Computed properties of NaCuInGaTe4 (I-4)

This crystal was modelled from AgCuInGaTe4 (I-4) by replacing Ag by Na.

How was it computed?
Structure relaxed by r2SCAN in a DFT program. Relaxed separately: the hybrid HSE06 and PBEsol.

Computing times, on virtual CPUs of a shared AMD EPYC server
Method | k-points | One run
r2SCAN | 6×6×6 | 2.1 min on 1 CPU
PBEsol | 6×6×6 | 82 s on 1 CPU
r2SCAN+rVV10+SOC | 6×6×6 | 2 min on 2 CPUs
HSE06 | 3×3×3 | 47 s on 2 CPUs
HISS+SOC | 3×3×3 | 3.5 min on 4 CPUs
One run is the wall time to compute the 8-atom cell from scratch, at fixed geometry with those k-points, plus any analysis of its bands, orbitals and charges, which differs between methods. Semilocal runs correct the energies, forces and stresses of HSE06 and HISS+SOC for a coarse k-mesh, and a single run's time leaves them out.

Spin-orbit coupling is left out of the properties listed below, though the crystal holds Te. The HSE06 k-mesh is coarse, which can put its gap about 0.05 eV off.

What does the calculation predict?
Band gap (eV): r2SCAN gives 0.75, HSE06 gives 1.34, PBEsol gives 0.37
Formation energy (eV/atom): r2SCAN gives −0.509, HSE06 gives −0.542, PBEsol gives −0.341
Volume per atom (Å³): r2SCAN gives 32.21, HSE06 gives 32.45, PBEsol gives 31.56
Bulk modulus (GPa): PBEsol gives 38
Harmonic-mean electron mass (m_e): r2SCAN gives 0.106, HSE06 gives 0.129, PBEsol gives 0.062

In r2SCAN the gap is direct; the valence edge is mainly Te p and Cu d; the conduction edge is mainly Te p, In s and Te s.

What is known of its stability?
At 0 K, r2SCAN finds no imaginary vibration at the zone centre.

Where are the atoms?
The crystal is tetragonal (I-4). Its primitive cell in JSON:
{"lattice_angstrom": [[-3.2595, 3.2595, 6.0636], [3.2595, -3.2595, 6.0636], [3.2595, 3.2595, -6.0636]], "species": ["Cu", "Ga", "Na", "In", "Te", "Te", "Te", "Te"], "fractional": [[0.25, 0.75, 0.5], [0.5, 0.5, 0.0], [0.0, 0.0, 0.0], [0.75, 0.25, 0.5], [0.1563, 0.6122, 0.0297], [0.3878, 0.4175, 0.5441], [0.5825, 0.1266, 0.9703], [0.8734, 0.8437, 0.4559]]}